Crystal record: Mg4ZnCdO6 (Pm)

Mg4ZnCdO6 was built from Mg2ZnO3 (P21/m; itself made from MgO by substitution) by replacing 50% of the Zn by Cd in an ordered pattern.

How was it computed?
Structure relaxed by PBEsol in our DFT code. Also run on that structure: the hybrid PBE0@PBE (GPAW). Relaxed separately: the machine-learned potential SevenNet-l3i5+D3(BJ).

Computing times, on virtual CPUs of a shared Intel Xeon (Granite Rapids) server
Method | k-points | One run
PBEsol (our DFT code) | 5×8×4 | 1.8 min on 1 CPU
r2SCAN (our DFT code) | 5×8×4 | 71 s on 1 CPU
PBE0@PBE (GPAW) | 3×5×2 | not given
SevenNet-l3i5+D3(BJ) | n/a | 1.4 s on 1 CPU
One run is the wall time to compute the 12-atom cell from scratch, at fixed geometry with those k-points, plus any analysis of its bands, orbitals and charges, which differs between methods.

Where are the atoms?
The crystal is monoclinic (Pm). Its primitive cell in extended XYZ format, in Å:
12
Lattice="-5.288 0 0.0079 0 -3.0461 0 -0.0112 0 7.4907" pbc="T T T"
O -3.173 -0.762 6.395
O -0.377 -2.285 6.303
O -1.236 -0.762 3.607
O -2.186 -2.285 1.228
O -4.068 -2.285 3.721
O -4.862 -0.762 1.248
Mg -1.321 -0.762 0.017
Mg -3.968 -2.285 0.064
Mg -4.849 -0.762 5.018
Mg -0.437 -2.285 2.452
Cd -2.213 -2.285 4.985
Zn -3.095 -0.762 2.463

What does the calculation predict?
Band gap (eV): PBEsol gives 2.42, PBE0@PBE gives 4.77
Formation energy (eV/atom): PBEsol gives −2.211, SevenNet-l3i5+D3(BJ) gives −2.260
Volume per atom (Å³): PBEsol gives 10.05, SevenNet-l3i5+D3(BJ) gives 10.13
Bulk modulus (GPa): PBEsol gives 157, SevenNet-l3i5+D3(BJ) gives 158

In PBEsol the gap is direct; the valence edge is mainly O p.

What is known of its stability?
At 0 K, PBEsol finds no imaginary vibration at the zone centre. Its PBEsol energy of mixing from Mg2ZnO3 and Mg2CdO3 in the P21/m structure is +14 meV/atom.